Relaxed structures: H2I3

In H2I3, every I atom was replaced by Cl or Br. Each began in the structure of H2I3, and the atoms and the lattice relaxed within its symmetry.

H2I3 (Fdd2), relaxed in BEEF-vdW (VASP) (doubtful: it relaxed to a cell whose proportions differ from the given one's by over 8%):
{"group": "Fdd2", "cell": {"a": 3.066, "b": 25.404, "c": 17.385}, "sites": [["H", "16b", 0.0702, 0.4882, 0.4621], ["I", "8a", 0, 0, 0.2251], ["I", "16b", 0.1046, 0.1267, 0.3447]]}

H2I3 (Fdd2), relaxed in r2SCAN+D3(BJ) (VASP) (doubtful: the k-mesh, or the interpolation on it, may be too coarse):
{"group": "Fdd2", "cell": {"a": 3.015, "b": 25.161, "c": 15.784}, "sites": [["H", "16b", 0.0639, 0.4873, 0.46], ["I", "8a", 0, 0, 0.2246], ["I", "16b", 0.1023, 0.1256, 0.3472]]}

H2I3 (Fdd2), relaxed in LDA (SIESTA) (doubtful: the k-mesh, or the interpolation on it, may be too coarse):
{"group": "Fdd2", "cell": {"a": 3.012, "b": 24.531, "c": 15.07}, "sites": [["H", "16b", 0.0703, 0.486, 0.4553], ["I", "8a", 0, 0, 0.2273], ["I", "16b", 0.1153, 0.1256, 0.3504]]}

H2Cl3 (Fdd2), unstable to distortion according to a learned potential, relaxed in r2SCAN+D3(BJ) (VASP) (doubtful: the k-mesh, or the interpolation on it, may be too coarse):
{"group": "Fdd2", "cell": {"a": 2.307, "b": 23.065, "c": 13.809}, "sites": [["Cl", "8a", 0, 0, 0.2221], ["Cl", "16b", 0.0848, 0.1249, 0.3453], ["H", "16b", 0.0854, 0.4864, 0.4631]]}

H2Cl3 (Fdd2), unstable to distortion according to a learned potential, relaxed in HSE06+D3(BJ) (our DFT code) (doubtful: it relaxed to a cell whose proportions differ from the given one's by over 8%):
{"group": "Fdd2", "cell": {"a": 2.269, "b": 23.057, "c": 14.63}, "sites": [["Cl", "8a", 0, 0, 0.2224], ["Cl", "16b", 0.0991, 0.1254, 0.3443], ["H", "16b", 0.0922, 0.4867, 0.4639]]}

H2Cl3 (Fdd2), unstable to distortion according to a learned potential, relaxed in LDA (SIESTA) (doubtful: the k-mesh, or the interpolation on it, may be too coarse):
{"group": "Fdd2", "cell": {"a": 2.296, "b": 21.955, "c": 13.374}, "sites": [["Cl", "8a", 0, 0, 0.2312], ["Cl", "16b", 0.0909, 0.1291, 0.3437], ["H", "16b", 0.118, 0.2379, 0.2101]]}

H2Br3 (Fdd2), unstable to distortion according to a learned potential, relaxed in LDA (SIESTA) (doubtful: the k-mesh, or the interpolation on it, may be too coarse):
{"group": "Fdd2", "cell": {"a": 2.613, "b": 22.212, "c": 14.144}, "sites": [["Br", "8a", 0, 0, 0.7701], ["Br", "16b", 0.102, 0.3721, 0.1536], ["H", "16b", 0.1101, 0.0128, 0.042]]}
